Relaxed structures: In5GaN6

A uniaxial stress strained In5GaN6 along [0001]. Positive strain is tensile. The atoms and the rest of the lattice relaxed, so that the only stress is the imposed one.

In5GaN6 (P3m1), -1% uniaxial strain along [0001], relaxed in PBE (VASP):
{"group": "P3m1", "cell": {"a": 3.533, "c": 16.992}, "sites": [["Ga", "1a", 0, 0, 0.0023], ["In", "1a", 0, 0, 0.3291], ["In", "1a", 0, 0, 0.6706], ["In", "1c", "2/3", "1/3", 0.1584], ["In", "1c", "2/3", "1/3", 0.4999], ["In", "1c", "2/3", "1/3", 0.8414], ["N", "1a", 0, 0, 0.117], ["N", "1a", 0, 0, 0.4573], ["N", "1a", 0, 0, 0.7987], ["N", "1c", "2/3", "1/3", 0.2866], ["N", "1c", "2/3", "1/3", 0.628], ["N", "1c", "2/3", "1/3", 0.9707]]}

In5GaN6 (P3m1), -0.5% uniaxial strain along [0001], relaxed in PBE (VASP):
{"group": "P3m1", "cell": {"a": 3.529, "c": 17.078}, "sites": [["Ga", "1a", 0, 0, 0.0025], ["In", "1a", 0, 0, 0.3294], ["In", "1a", 0, 0, 0.6708], ["In", "1c", "2/3", "1/3", 0.1586], ["In", "1c", "2/3", "1/3", 0.5001], ["In", "1c", "2/3", "1/3", 0.8416], ["N", "1a", 0, 0, 0.1167], ["N", "1a", 0, 0, 0.4571], ["N", "1a", 0, 0, 0.7985], ["N", "1c", "2/3", "1/3", 0.2864], ["N", "1c", "2/3", "1/3", 0.6278], ["N", "1c", "2/3", "1/3", 0.9705]]}

In5GaN6 (P3m1), +0.5% uniaxial strain along [0001], relaxed in PBE (VASP):
{"group": "P3m1", "cell": {"a": 3.519, "c": 17.249}, "sites": [["Ga", "1a", 0, 0, 0.0028], ["In", "1a", 0, 0, 0.3298], ["In", "1a", 0, 0, 0.6712], ["In", "1c", "2/3", "1/3", 0.1591], ["In", "1c", "2/3", "1/3", 0.5005], ["In", "1c", "2/3", "1/3", 0.842], ["N", "1a", 0, 0, 0.1163], ["N", "1a", 0, 0, 0.4567], ["N", "1a", 0, 0, 0.798], ["N", "1c", "2/3", "1/3", 0.286], ["N", "1c", "2/3", "1/3", 0.6274], ["N", "1c", "2/3", "1/3", 0.9702]]}

In5GaN6 (P3m1), +1% uniaxial strain along [0001], relaxed in PBE (VASP):
{"group": "P3m1", "cell": {"a": 3.515, "c": 17.335}, "sites": [["Ga", "1a", 0, 0, 0.0029], ["In", "1a", 0, 0, 0.33], ["In", "1a", 0, 0, 0.6714], ["In", "1c", "2/3", "1/3", 0.1593], ["In", "1c", "2/3", "1/3", 0.5007], ["In", "1c", "2/3", "1/3", 0.8422], ["N", "1a", 0, 0, 0.1161], ["N", "1a", 0, 0, 0.4565], ["N", "1a", 0, 0, 0.7979], ["N", "1c", "2/3", "1/3", 0.2858], ["N", "1c", "2/3", "1/3", 0.6272], ["N", "1c", "2/3", "1/3", 0.97]]}

In5GaN6 (P3m1), +1% uniaxial strain along [0001], other dimensions held, relaxed in PBE (VASP):
{"group": "P3m1", "cell": {"a": 3.524, "c": 17.335}, "sites": [["Ga", "1a", 0, 0, 0.0029], ["In", "1a", 0, 0, 0.3299], ["In", "1a", 0, 0, 0.6713], ["In", "1c", "2/3", "1/3", 0.1592], ["In", "1c", "2/3", "1/3", 0.5006], ["In", "1c", "2/3", "1/3", 0.8421], ["N", "1a", 0, 0, 0.1162], ["N", "1a", 0, 0, 0.4566], ["N", "1a", 0, 0, 0.7979], ["N", "1c", "2/3", "1/3", 0.2859], ["N", "1c", "2/3", "1/3", 0.6273], ["N", "1c", "2/3", "1/3", 0.97]]}
